Relaxed structures: V4Mn3Ru

In V4Mn3Ru, every V atom was replaced by Ti or Cr. Each began in the structure of V4Mn3Ru, and the atoms and the lattice relaxed within its symmetry.

V4Mn3Ru (Pmmm), relaxed in PBEsol (VASP):
{"group": "Pmmm", "cell": {"a": 2.874, "b": 4.085, "c": 8.092}, "sites": [["Mn", "1f", 0.5, 0.5, 0], ["Mn", "2s", 0.5, 0, 0.2482], ["Ru", "1h", 0.5, 0.5, 0.5], ["V", "1a", 0, 0, 0], ["V", "1c", 0, 0, 0.5], ["V", "2r", 0, 0.5, 0.2387]]}

V4Mn3Ru (Pmmm), relaxed in MS-PBEl (VASP):
{"group": "Pmmm", "cell": {"a": 2.899, "b": 4.122, "c": 8.154}, "sites": [["Mn", "1f", 0.5, 0.5, 0], ["Mn", "2s", 0.5, 0, 0.2461], ["Ru", "1h", 0.5, 0.5, 0.5], ["V", "1a", 0, 0, 0], ["V", "1c", 0, 0, 0.5], ["V", "2r", 0, 0.5, 0.238]]}

Ti4Mn3Ru (Pmmm), spin-polarized, relaxed in MS-PBEl (VASP):
{"group": "Pmmm", "cell": {"a": 3.012, "b": 4.273, "c": 8.462}, "sites": [["Mn", "1f", 0.5, 0.5, 0], ["Mn", "2s", 0.5, 0, 0.2467], ["Ru", "1h", 0.5, 0.5, 0.5], ["Ti", "1a", 0, 0, 0], ["Ti", "1c", 0, 0, 0.5], ["Ti", "2r", 0, 0.5, 0.2433]]}

Cr4Mn3Ru (Pmmm), unstable to distortion according to a learned potential, relaxed in PBEsol (VASP):
{"group": "Pmmm", "cell": {"a": 2.822, "b": 4.011, "c": 7.923}, "sites": [["Cr", "1a", 0, 0, 0], ["Cr", "1c", 0, 0, 0.5], ["Cr", "2r", 0, 0.5, 0.2322], ["Mn", "1f", 0.5, 0.5, 0], ["Mn", "2s", 0.5, 0, 0.2549], ["Ru", "1h", 0.5, 0.5, 0.5]]}

Cr4Mn3Ru (Pmmm), unstable to distortion according to a learned potential, relaxed in MS-PBEl (VASP):
{"group": "Pmmm", "cell": {"a": 2.843, "b": 4.005, "c": 7.962}, "sites": [["Cr", "1a", 0, 0, 0], ["Cr", "1c", 0, 0, 0.5], ["Cr", "2r", 0, 0.5, 0.2333], ["Mn", "1f", 0.5, 0.5, 0], ["Mn", "2s", 0.5, 0, 0.2537], ["Ru", "1h", 0.5, 0.5, 0.5]]}

Ti4Mn3Ru (Pmmm), held on the lattice of V4Mn3Ru, relaxed in r2SCAN (VASP):
{"group": "Pmmm", "cell": {"a": 2.893, "b": 4.109, "c": 8.151}, "sites": [["Mn", "1f", 0.5, 0.5, 0], ["Mn", "2s", 0.5, 0, 0.247], ["Ru", "1h", 0.5, 0.5, 0.5], ["Ti", "1a", 0, 0, 0], ["Ti", "1c", 0, 0, 0.5], ["Ti", "2r", 0, 0.5, 0.2413]]}

Ti4Mn3Ru (Pmmm), held on the lattice of V4Mn3Ru, relaxed in PBEsol (VASP):
{"group": "Pmmm", "cell": {"a": 2.874, "b": 4.085, "c": 8.092}, "sites": [["Mn", "1f", 0.5, 0.5, 0], ["Mn", "2s", 0.5, 0, 0.2469], ["Ru", "1h", 0.5, 0.5, 0.5], ["Ti", "1a", 0, 0, 0], ["Ti", "1c", 0, 0, 0.5], ["Ti", "2r", 0, 0.5, 0.2416]]}

Ti4Mn3Ru (Pmmm), held on the lattice of V4Mn3Ru, relaxed in MS-PBEl (VASP):
{"group": "Pmmm", "cell": {"a": 2.898, "b": 4.123, "c": 8.153}, "sites": [["Mn", "1f", 0.5, 0.5, 0], ["Mn", "2s", 0.5, 0, 0.246], ["Ru", "1h", 0.5, 0.5, 0.5], ["Ti", "1a", 0, 0, 0], ["Ti", "1c", 0, 0, 0.5], ["Ti", "2r", 0, 0.5, 0.2408]]}
